Computed properties of Mg3Ta2NbPt6 (Cmmm)

Mg3Ta2NbPt6 was derived from MgTaPt2 (P4/mmm) by replacing 33.3% of the Ta by Nb in an ordered pattern.

How was it computed?
We optimised the atoms and lattice with plane-wave r2SCAN in our DFT code, keeping the symmetry. For comparison we relaxed it with the hybrid HSE06 (our DFT code) and PBEsol (our DFT code).

Computing times, on virtual CPUs of a shared AMD EPYC server
Method | k-points | One run
r2SCAN (our DFT code) | 7×7×4 | 1.9 min on 1 CPU
r2SCAN (VASP) | 7×7×4 | not given
PBEsol (our DFT code) | 7×7×4 | 73 s on 1 CPU
MS-PBEl (VASP) | 7×7×4 | not given
r2SCAN+SOC (our DFT code) | 7×7×4 | 96 s on 4 CPUs
HSE06 (our DFT code) | 7×7×4 | 70 s on 8 CPUs
HSEsol (our DFT code) | 7×7×4 | 77 s on 8 CPUs
PBEsol+DMFT (w2dynamics) | 10×10×4 | not given
One run is the wall time to compute the 12-atom cell from scratch, at fixed geometry with those k-points, plus any analysis of its bands, orbitals and charges, which differs between methods. DMFT's k-points and times are for primitive cells, which can have fewer atoms, and one run covers its bands and all the iterations of its loop.

HSE06 tends to make a metal's bands too wide and its moments too large, so a GGA is often nearer to measurement. The density of states is a broadened average over interpolated bands, and can be 20% or more from the value at the Fermi level itself.

Where are the atoms?
data_Mg3Ta2NbPt6
_symmetry_space_group_name_H-M 'Cmmm'
_symmetry_Int_Tables_number 65
_cell_length_a 4.07
_cell_length_b 12.222
_cell_length_c 7.638
_cell_angle_alpha 90
_cell_angle_beta 90
_cell_angle_gamma 90
loop_
_atom_site_label
_atom_site_fract_x
_atom_site_fract_y
_atom_site_fract_z
Mg1 0 0 0
Mg2 0 0.3331 0
Nb1 0 0 0.5
Ta1 0 0.3352 0.5
Pt1 0 0.5 0.2454
Pt2 0 0.1672 0.2479

What does the calculation predict?
Property | Method and value
Formation energy (eV/atom) | r2SCAN gives −0.809, HSE06 gives −0.878, PBEsol gives −0.760
Volume per atom (Å³) | r2SCAN gives 15.83, HSE06 gives 15.74, PBEsol gives 15.65
Bulk modulus (GPa) | PBEsol gives 179
Density of states within 0.4 eV of E_F (states/eV per atom) | r2SCAN gives 0.38, HSE06 gives 0.30, PBEsol gives 0.41
Shear modulus (GPa) | PBEsol gives 102
Debye temperature from elasticity (K) | PBEsol gives 345

It has no band gap in r2SCAN, and the states at the Fermi level are mainly Ta d and Pt d. It has none in HSE06 or HSEsol either. The machine-learned potential SevenNet-l3i5 disagrees on the shear modulus, giving 40 GPa. Local-orbital PBEsol in the program CP2K has no result, as its relaxation didn't settle in 14 steps. Dynamical mean-field theory (PBEsol+DMFT in w2dynamics; U = 3 eV and J = 0.48 eV on Nb d) describes the paramagnet at 600 K. Such results depend on U and J. The paramagnet is a Fermi liquid. It has a mass enhancement of 1.0 and no large unscreened d moment.

What is known of its stability?
At 0 K, r2SCAN finds no imaginary vibration at the zone centre.